Relaxed structures: Sb2Se2Te

In Sb2Se2Te, every Sb atom was replaced by Sc or Ga. Each began in the structure of Sb2Se2Te, and the atoms and the lattice relaxed within its symmetry.

Sc2Se2Te (R-3m), relaxed in r2SCAN+rVV10 (our DFT code):
{"group": "R-3m", "cell": {"a": 3.975, "c": 28.886}, "sites": [["Sc", "6c", 0, 0, 0.4018], ["Se", "6c", 0, 0, 0.2215], ["Te", "3a", 0, 0, 0]]}

Sc2Se2Te (R-3m), relaxed in LDA (CP2K):
{"group": "R-3m", "cell": {"a": 3.894, "c": 28.323}, "sites": [["Sc", "6c", 0, 0, 0.4019], ["Se", "6c", 0, 0, 0.2201], ["Te", "3a", 0, 0, 0]]}

Ga2Se2Te (R-3m), relaxed in r2SCAN+rVV10 (our DFT code):
{"group": "R-3m", "cell": {"a": 3.777, "c": 28.656}, "sites": [["Ga", "6c", 0, 0, 0.4034], ["Se", "6c", 0, 0, 0.221], ["Te", "3a", 0, 0, 0]]}

Ga2Se2Te (R-3m), relaxed in LDA (VASP):
{"group": "R-3m", "cell": {"a": 3.737, "c": 27.677}, "sites": [["Ga", "6c", 0, 0, 0.4049], ["Se", "6c", 0, 0, 0.2175], ["Te", "3a", 0, 0, 0]]}

Ga2Se2Te (R-3m), held on the lattice of Sb2Se2Te, relaxed in r2SCAN+rVV10 (our DFT code):
{"group": "R-3m", "cell": {"a": 4.111, "c": 29.6}, "sites": [["Ga", "6c", 0, 0, 0.399], ["Se", "6c", 0, 0, 0.2299], ["Te", "3a", 0, 0, 0]]}

Ga2Se2Te (R-3m), held on the lattice of Sb2Se2Te, relaxed in LDA (CP2K):
{"group": "R-3m", "cell": {"a": 4.102, "c": 28.101}, "sites": [["Ga", "6c", 0, 0, 0.4008], ["Se", "6c", 0, 0, 0.2258], ["Te", "3a", 0, 0, 0]]}
